Relaxed structures: PtGe

In PtGe, every Pt atom was replaced by Ru, Pd or Ir. Each began in the structure of PtGe, and the atoms and the lattice relaxed within its symmetry.

PtGe (R-3m), relaxed in r2SCAN (our DFT code):
{"group": "R-3m", "cell": {"a": 4.031, "c": 15.003}, "sites": [["Ge", "6c", 0, 0, 0.3918], ["Pt", "6c", 0, 0, 0.221]]}

PtGe (R-3m), relaxed in PBEsol (our DFT code):
{"group": "R-3m", "cell": {"a": 4.033, "c": 14.776}, "sites": [["Ge", "6c", 0, 0, 0.1073], ["Pt", "6c", 0, 0, 0.2806]]}

PtGe (R-3m), relaxed in AM05 (VASP):
{"group": "R-3m", "cell": {"a": 4.037, "c": 14.709}, "sites": [["Ge", "6c", 0, 0, 0.393], ["Pt", "6c", 0, 0, 0.2191]]}

PtGe (R-3m), relaxed in r2SCAN+SOC (our DFT code):
{"group": "R-3m", "cell": {"a": 4.025, "c": 14.975}, "sites": [["Ge", "6c", 0, 0, 0.1084], ["Pt", "6c", 0, 0, 0.2794]]}

RuGe (R-3m), relaxed in r2SCAN (our DFT code):
{"group": "R-3m", "cell": {"a": 4.142, "c": 12.935}, "sites": [["Ge", "6c", 0, 0, 0.1102], ["Ru", "6c", 0, 0, 0.3052]]}

RuGe (R-3m), relaxed in PBEsol (our DFT code):
{"group": "R-3m", "cell": {"a": 4.128, "c": 12.896}, "sites": [["Ge", "6c", 0, 0, 0.3901], ["Ru", "6c", 0, 0, 0.1942]]}

RuGe (R-3m), relaxed in AM05 (VASP):
{"group": "R-3m", "cell": {"a": 4.125, "c": 12.813}, "sites": [["Ge", "6c", 0, 0, 0.3905], ["Ru", "6c", 0, 0, 0.1928]]}

RuGe (R-3m), relaxed in r2SCAN+SOC (our DFT code):
{"group": "R-3m", "cell": {"a": 4.142, "c": 12.939}, "sites": [["Ge", "6c", 0, 0, 0.1102], ["Ru", "6c", 0, 0, 0.3051]]}

PdGe (R-3m), unstable to distortion according to a learned potential, relaxed in r2SCAN (our DFT code):
{"group": "R-3m", "cell": {"a": 4.053, "c": 14.745}, "sites": [["Ge", "6c", 0, 0, 0.1084], ["Pd", "6c", 0, 0, 0.282]]}

PdGe (R-3m), unstable to distortion according to a learned potential, relaxed in PBEsol (our DFT code):
{"group": "R-3m", "cell": {"a": 4.069, "c": 14.319}, "sites": [["Ge", "6c", 0, 0, 0.3943], ["Pd", "6c", 0, 0, 0.216]]}

PdGe (R-3m), unstable to distortion according to a learned potential, relaxed in AM05 (VASP):
{"group": "R-3m", "cell": {"a": 4.079, "c": 14.221}, "sites": [["Ge", "6c", 0, 0, 0.1051], ["Pd", "6c", 0, 0, 0.2845]]}

PdGe (R-3m), unstable to distortion according to a learned potential, relaxed in r2SCAN+SOC (our DFT code):
{"group": "R-3m", "cell": {"a": 4.053, "c": 14.738}, "sites": [["Ge", "6c", 0, 0, 0.3916], ["Pd", "6c", 0, 0, 0.218]]}

IrGe (R-3m), unstable to distortion according to a learned potential, relaxed in PBEsol (our DFT code):
{"group": "R-3m", "cell": {"a": 4.057, "c": 13.91}, "sites": [["Ge", "6c", 0, 0, 0.1082], ["Ir", "6c", 0, 0, 0.2851]]}

IrGe (R-3m), unstable to distortion according to a learned potential, relaxed in AM05 (VASP):
{"group": "R-3m", "cell": {"a": 4.062, "c": 13.861}, "sites": [["Ge", "6c", 0, 0, 0.108], ["Ir", "6c", 0, 0, 0.2858]]}

IrGe (R-3m), unstable to distortion according to a learned potential, relaxed in r2SCAN+SOC (our DFT code):
{"group": "R-3m", "cell": {"a": 4.051, "c": 14.126}, "sites": [["Ge", "6c", 0, 0, 0.1088], ["Ir", "6c", 0, 0, 0.283]]}

RuGe (R-3m), held on the lattice of PtGe, relaxed in r2SCAN (our DFT code):
{"group": "R-3m", "cell": {"a": 4.031, "c": 15.002}, "sites": [["Ge", "6c", 0, 0, 0.387], ["Ru", "6c", 0, 0, 0.1989]]}

RuGe (R-3m), held on the lattice of PtGe, relaxed in PBEsol (our DFT code):
{"group": "R-3m", "cell": {"a": 4.033, "c": 14.777}, "sites": [["Ge", "6c", 0, 0, 0.3892], ["Ru", "6c", 0, 0, 0.1974]]}

RuGe (R-3m), held on the lattice of PtGe, relaxed in AM05 (VASP):
{"group": "R-3m", "cell": {"a": 4.038, "c": 14.708}, "sites": [["Ge", "6c", 0, 0, 0.3908], ["Ru", "6c", 0, 0, 0.1959]]}

RuGe (R-3m), held on the lattice of PtGe, relaxed in r2SCAN+SOC (our DFT code):
{"group": "R-3m", "cell": {"a": 4.025, "c": 14.977}, "sites": [["Ge", "6c", 0, 0, 0.3866], ["Ru", "6c", 0, 0, 0.1991]]}
